Crystal record: Bi2Sb2SeTe5 (C2/m)

The starting structure is that of Sb2Te3 (R-3m), with 1/6 of the Te replaced by Se and 1/2 of the Sb replaced by Bi in one ordered arrangement.

Structure relaxed by PBE+D3(BJ) in the program VASP. Also run on that structure: r2SCAN+rVV10 (VASP). Relaxed separately: the machine-learned potential PET-MAD-S 1.6+D3(BJ).

Computing times, on virtual CPUs of a shared server
Method | k-points | One run
PBE+D3(BJ) (VASP) | 7×4×3 | 3.2 min on 2 CPUs
r2SCAN+rVV10 (VASP) | 7×4×3 | 4.9 min on 2 CPUs
PET-MAD-S 1.6+D3(BJ) | n/a | under 1 s on 1 CPU
One run is the wall time to compute the 10-atom cell from scratch, at fixed geometry with those k-points, plus any analysis of its bands, orbitals and charges, which differs between methods.

Spin-orbit coupling is left out of the properties listed below, though the crystal holds Bi and Te.

Property | Method and value
Band gap (eV) | r2SCAN+rVV10 gives 0.03
Formation energy (eV/atom) | PBE+D3(BJ) gives −0.200, PET-MAD-S 1.6+D3(BJ) gives −0.248
Volume per atom (Å³) | PBE+D3(BJ) gives 31.74, PET-MAD-S 1.6+D3(BJ) gives 32.96
Bulk modulus (GPa) | PET-MAD-S 1.6+D3(BJ) gives 30

The hybrid HSE06@PBE in the program GPAW has no result, as it needs a gap in the underlying bands, and they have none.

At 0 K, PBE+D3(BJ) finds no imaginary vibration at the zone centre.

The crystal is monoclinic (C2/m). Its primitive cell in JSON:
{"lattice_angstrom": [[0.0, 4.2881, 0.0], [-0.8546, 0.0, 7.3733], [10.0433, -2.1441, -0.0513]], "species": ["Se", "Sb", "Sb", "Te", "Te", "Te", "Te", "Te", "Bi", "Bi"], "fractional": [[0.5, 0.5, 0.0], [0.9071, 0.3105, 0.8142], [0.0929, 0.6895, 0.1858], [0.1861, 0.4045, 0.3722], [0.3208, 0.1171, 0.6416], [0.0, 0.0, 0.0], [0.6792, 0.8829, 0.3584], [0.8139, 0.5955, 0.6278], [0.5975, 0.2079, 0.195], [0.4025, 0.7921, 0.805]]}